Computed properties of CuOsCa2O6 (Fm-3m)

CuOsCa2O6 was modelled from LiOsPb2O6 (Fm-3m; itself made from Ba2LiOsO6 by substitution) by replacing Pb by Ca, then replacing Li by Cu.

The geometry is from PBE (VASP, 520 eV cutoff) under symmetry constraints. Values from the machine-learned potential MACE-MPA-0, r2SCAN (our DFT code) and rVV10 (our DFT code) follow a separate relaxation.

Computing times, on virtual CPUs of a shared Intel Xeon (Granite Rapids) server
Method | k-points | One run
PBE (VASP) | 7×7×7 | not given
rVV10 (our DFT code) | 7×7×7 | 36 s on 1 CPU
r2SCAN (our DFT code) | 7×7×7 | 2 min on 1 CPU
MACE-MPA-0 | n/a | under 1 s on 1 CPU
One run is the wall time to compute the 10-atom cell from scratch, at fixed geometry with those k-points, plus any analysis of its bands, orbitals and charges, which differs between methods.

A machine-learned potential finds that this structure, once disturbed, distorts and gains at least 133 meV per atom. The density of states is a broadened average over interpolated bands, and can be 20% or more from the value at the Fermi level itself. PBE often misses the gap of magnetic compounds like this one. Bulk CuOsCa2O6 was computed with parallel spins. At its relaxed geometry under PBE, one antiparallel start ends within 15 meV per magnetic atom, so the true order is left open.

The crystal is cubic, Fm-3m (No. 225), with a = 7.867 Å. Its sites are Cu 4b (0, 0, 1/2); O 24e (0, 0, 0.244); Os 4a (0, 0, 0); Ca 8c (1/4, 1/4, 1/4).

Formation energy (eV/atom): PBE gives −1.607, MACE-MPA-0 gives −1.771, rVV10 gives −1.814
Spin moment per atom (μB): PBE gives 0.26, r2SCAN gives 0.33, rVV10 gives 0.27
Volume per atom (Å³): PBE gives 12.17, MACE-MPA-0 gives 12.27, rVV10 gives 12.16
Density of states at E_F (states/eV per atom): PBE gives 0.58, r2SCAN gives 0.44, rVV10 gives 0.57

It has no band gap in PBE, and the states at the Fermi level are mainly Os d, O p and Cu d.

At 0 K, MACE-MPA-0 finds it unstable, with imaginary vibration at the zone centre (down to 240i cm⁻¹).